Computed properties of BaTiS3 (R3m)

BaTiS3 was derived from BaTiO3 (Amm2) by replacing O by S, then relaxing it anew from a structure of space group R3m.

How was it computed?
Structure relaxed by PBEsol in the program VASP. Also run on that structure: the hybrid HSE03 (VASP). Relaxed separately: the machine-learned potential MACE-MPA-0.

Computing times, on virtual CPUs of a shared server
Method | k-points | One run
PBEsol (VASP) | 5×5×5 | 42 s on 1 CPU
SCAN (VASP) | 5×5×5 | 2.2 min on 1 CPU
HSE03 (VASP) | 3×3×3 | 3.6 min on 1 CPU
MACE-MPA-0 | n/a | under 1 s on 1 CPU
One run is the wall time to compute the 5-atom cell from scratch, at fixed geometry with those k-points, plus any analysis of its bands, orbitals and charges, which differs between methods.

The HSE03 k-mesh misses a band edge, which was reached by a step of 0.47 eV along the PBEsol bands. The formation energy's elemental references include the S8 molecule.

Where are the atoms?
data_BaTiS3
_symmetry_space_group_name_H-M 'R3m'
_symmetry_Int_Tables_number 160
_cell_length_a 6.752
_cell_length_b 6.752
_cell_length_c 8.3
_cell_angle_alpha 90
_cell_angle_beta 90
_cell_angle_gamma 120
loop_
_atom_site_label
_atom_site_fract_x
_atom_site_fract_y
_atom_site_fract_z
S1 0.1635 0.327 0.321
Ti1 0 0 0.5164
Ba1 0 0 0.9917

Ti has 6 S at 2.29 to 2.51 Å.

What does the calculation predict?
Method | Band gap (eV) | Formation energy (eV/atom) | Volume per atom (Å³) | Bulk modulus (GPa)
PBEsol | 0.12 | −1.689 | 21.84 | 71
HSE03 | 0.65 | n/a | n/a | n/a
MACE-MPA-0 | n/a | −1.626 | 22.89 | 55

What has been measured?
A sample of this composition has been made, with a cell that fits P63cm (Chen et al., 2022).

What is known of its stability?
At 0 K, PBEsol finds no imaginary vibration at the zone centre, though MACE-MPA-0 finds it unstable, with imaginary vibration in a supercell of 40 atoms (down to 37i cm⁻¹).